Relaxed structures: Cd3SeTe2

Biaxial strain was applied to Cd3SeTe2 in the (010) plane. Positive strain is tensile. Indices refer to the conventional cell of the ordered crystal (Imm2). On the cubic axes of the simpler crystal in which Se and Te aren't told apart, (010) is of the type {110}. The atoms and the rest of the lattice relaxed, so that the only stress is the imposed one.

Cd3SeTe2 (Imm2), relaxed in r2SCAN+rVV10 (VASP):
{"group": "Imm2", "cell": {"a": 4.523, "b": 13.561, "c": 6.365}, "sites": [["Cd", "2b", 0, 0.5, 0.9793], ["Cd", "4d", 0, 0.1587, 0.0104], ["Se", "2a", 0, 0, 0.2535], ["Te", "4d", 0, 0.3347, 0.2482]]}

Cd3SeTe2 (Imm2), relaxed in WC (SIESTA):
{"group": "Imm2", "cell": {"a": 4.512, "b": 13.527, "c": 6.348}, "sites": [["Cd", "2b", 0, 0.5, 0.0198], ["Cd", "4d", 0, 0.1582, 0.99], ["Se", "2a", 0, 0, 0.7457], ["Te", "4d", 0, 0.3344, 0.7522]]}

Cd3SeTe2 (Imm2), -1.5% biaxial strain in the (010) plane, relaxed in r2SCAN (VASP):
{"group": "Imm2", "cell": {"a": 4.476, "b": 13.826, "c": 6.304}, "sites": [["Cd", "2b", 0, 0.5, 0.9827], ["Cd", "4d", 0, 0.1587, 0.0135], ["Se", "2a", 0, 0, 0.2504], ["Te", "4d", 0, 0.3345, 0.2449]]}

Cd3SeTe2 (Imm2), -1.5% biaxial strain in the (010) plane, relaxed in PBEsol (GPAW):
{"group": "Imm2", "cell": {"a": 4.421, "b": 13.651, "c": 6.226}, "sites": [["Cd", "2b", 0, 0.5, 0.0165], ["Cd", "4d", 0, 0.1589, 0.9869], ["Se", "2a", 0, 0, 0.7495], ["Te", "4d", 0, 0.3343, 0.7551]]}

Cd3SeTe2 (Imm2), -1.5% biaxial strain in the (010) plane, relaxed in r2SCAN+rVV10 (VASP):
{"group": "Imm2", "cell": {"a": 4.455, "b": 13.772, "c": 6.27}, "sites": [["Cd", "2b", 0, 0.5, 0.0175], ["Cd", "4d", 0, 0.1588, 0.9861], ["Se", "2a", 0, 0, 0.7496], ["Te", "4d", 0, 0.3345, 0.7554]]}

Cd3SeTe2 (Imm2), -1.5% biaxial strain in the (010) plane, relaxed in WC (SIESTA):
{"group": "Imm2", "cell": {"a": 4.444, "b": 13.747, "c": 6.253}, "sites": [["Cd", "2b", 0, 0.5, 0.0163], ["Cd", "4d", 0, 0.1582, 0.9866], ["Se", "2a", 0, 0, 0.7486], ["Te", "4d", 0, 0.3341, 0.7559]]}

Cd3SeTe2 (Imm2), -0.75% biaxial strain in the (010) plane, relaxed in r2SCAN (VASP):
{"group": "Imm2", "cell": {"a": 4.51, "b": 13.724, "c": 6.352}, "sites": [["Cd", "2b", 0, 0.5, 0.9811], ["Cd", "4d", 0, 0.1587, 0.0118], ["Se", "2a", 0, 0, 0.2518], ["Te", "4d", 0, 0.3346, 0.2467]]}

Cd3SeTe2 (Imm2), -0.75% biaxial strain in the (010) plane, relaxed in PBEsol (GPAW):
{"group": "Imm2", "cell": {"a": 4.454, "b": 13.55, "c": 6.273}, "sites": [["Cd", "2b", 0, 0.5, 0.0181], ["Cd", "4d", 0, 0.1589, 0.9885], ["Se", "2a", 0, 0, 0.7481], ["Te", "4d", 0, 0.3345, 0.7533]]}

Cd3SeTe2 (Imm2), -0.75% biaxial strain in the (010) plane, relaxed in r2SCAN+rVV10 (VASP):
{"group": "Imm2", "cell": {"a": 4.489, "b": 13.665, "c": 6.317}, "sites": [["Cd", "2b", 0, 0.5, 0.9808], ["Cd", "4d", 0, 0.1587, 0.0121], ["Se", "2a", 0, 0, 0.252], ["Te", "4d", 0, 0.3346, 0.2465]]}

Cd3SeTe2 (Imm2), -0.75% biaxial strain in the (010) plane, relaxed in WC (SIESTA):
{"group": "Imm2", "cell": {"a": 4.478, "b": 13.633, "c": 6.301}, "sites": [["Cd", "2b", 0, 0.5, 0.9821], ["Cd", "4d", 0, 0.1581, 0.0115], ["Se", "2a", 0, 0, 0.253], ["Te", "4d", 0, 0.3341, 0.2459]]}

Cd3SeTe2 (Imm2), +0.75% biaxial strain in the (010) plane, relaxed in r2SCAN (VASP):
{"group": "Imm2", "cell": {"a": 4.578, "b": 13.531, "c": 6.448}, "sites": [["Cd", "2b", 0, 0.5, 0.0216], ["Cd", "4d", 0, 0.1587, 0.9912], ["Se", "2a", 0, 0, 0.7457], ["Te", "4d", 0, 0.3348, 0.7502]]}

Cd3SeTe2 (Imm2), +0.75% biaxial strain in the (010) plane, relaxed in PBEsol (GPAW):
{"group": "Imm2", "cell": {"a": 4.522, "b": 13.358, "c": 6.368}, "sites": [["Cd", "2b", 0, 0.5, 0.021], ["Cd", "4d", 0, 0.1589, 0.9916], ["Se", "2a", 0, 0, 0.7456], ["Te", "4d", 0, 0.3347, 0.7501]]}

Cd3SeTe2 (Imm2), +0.75% biaxial strain in the (010) plane, relaxed in r2SCAN+rVV10 (VASP):
{"group": "Imm2", "cell": {"a": 4.557, "b": 13.463, "c": 6.413}, "sites": [["Cd", "2b", 0, 0.5, 0.9779], ["Cd", "4d", 0, 0.1586, 0.0088], ["Se", "2a", 0, 0, 0.2548], ["Te", "4d", 0, 0.3348, 0.2498]]}

Cd3SeTe2 (Imm2), +0.75% biaxial strain in the (010) plane, relaxed in WC (SIESTA):
{"group": "Imm2", "cell": {"a": 4.546, "b": 13.417, "c": 6.396}, "sites": [["Cd", "2b", 0, 0.5, 0.0215], ["Cd", "4d", 0, 0.1583, 0.9916], ["Se", "2a", 0, 0, 0.7444], ["Te", "4d", 0, 0.3345, 0.7504]]}

Cd3SeTe2 (Imm2), +1.5% biaxial strain in the (010) plane, relaxed in r2SCAN (VASP):
{"group": "Imm2", "cell": {"a": 4.613, "b": 13.441, "c": 6.496}, "sites": [["Cd", "2b", 0, 0.5, 0.9773], ["Cd", "4d", 0, 0.1587, 0.0074], ["Se", "2a", 0, 0, 0.2554], ["Te", "4d", 0, 0.3348, 0.2512]]}

Cd3SeTe2 (Imm2), +1.5% biaxial strain in the (010) plane, relaxed in PBEsol (GPAW):
{"group": "Imm2", "cell": {"a": 4.555, "b": 13.268, "c": 6.416}, "sites": [["Cd", "2b", 0, 0.5, 0.0222], ["Cd", "4d", 0, 0.1589, 0.993], ["Se", "2a", 0, 0, 0.7445], ["Te", "4d", 0, 0.3348, 0.7486]]}

Cd3SeTe2 (Imm2), +1.5% biaxial strain in the (010) plane, relaxed in r2SCAN+rVV10 (VASP):
{"group": "Imm2", "cell": {"a": 4.591, "b": 13.368, "c": 6.46}, "sites": [["Cd", "2b", 0, 0.5, 0.0233], ["Cd", "4d", 0, 0.1586, 0.9926], ["Se", "2a", 0, 0, 0.744], ["Te", "4d", 0, 0.3349, 0.7487]]}

Cd3SeTe2 (Imm2), +1.5% biaxial strain in the (010) plane, relaxed in WC (SIESTA):
{"group": "Imm2", "cell": {"a": 4.579, "b": 13.318, "c": 6.444}, "sites": [["Cd", "2b", 0, 0.5, 0.023], ["Cd", "4d", 0, 0.1584, 0.993], ["Se", "2a", 0, 0, 0.7434], ["Te", "4d", 0, 0.3347, 0.7488]]}

Cd3SeTe2 (Imm2), +1.5% biaxial strain in the (010) plane, other dimensions held, relaxed in r2SCAN (VASP):
{"group": "Imm2", "cell": {"a": 4.613, "b": 13.626, "c": 6.496}, "sites": [["Cd", "2b", 0, 0.5, 0.9788], ["Cd", "4d", 0, 0.1587, 0.0087], ["Se", "2a", 0, 0, 0.254], ["Te", "4d", 0, 0.3348, 0.2499]]}

Cd3SeTe2 (Imm2), +1.5% biaxial strain in the (010) plane, other dimensions held, relaxed in PBEsol (GPAW):
{"group": "Imm2", "cell": {"a": 4.555, "b": 13.453, "c": 6.416}, "sites": [["Cd", "2b", 0, 0.5, 0.0206], ["Cd", "4d", 0, 0.159, 0.9916], ["Se", "2a", 0, 0, 0.7461], ["Te", "4d", 0, 0.3347, 0.75]]}

Cd3SeTe2 (Imm2), +1.5% biaxial strain in the (010) plane, other dimensions held, relaxed in r2SCAN+rVV10 (VASP):
{"group": "Imm2", "cell": {"a": 4.591, "b": 13.56, "c": 6.46}, "sites": [["Cd", "2b", 0, 0.5, 0.0218], ["Cd", "4d", 0, 0.1587, 0.9912], ["Se", "2a", 0, 0, 0.7457], ["Te", "4d", 0, 0.3348, 0.7501]]}

Cd3SeTe2 (Imm2), +1.5% biaxial strain in the (010) plane, other dimensions held, relaxed in WC (SIESTA):
{"group": "Imm2", "cell": {"a": 4.579, "b": 13.527, "c": 6.444}, "sites": [["Cd", "2b", 0, 0.5, 0.0212], ["Cd", "4d", 0, 0.1584, 0.9915], ["Se", "2a", 0, 0, 0.7451], ["Te", "4d", 0, 0.3346, 0.7503]]}
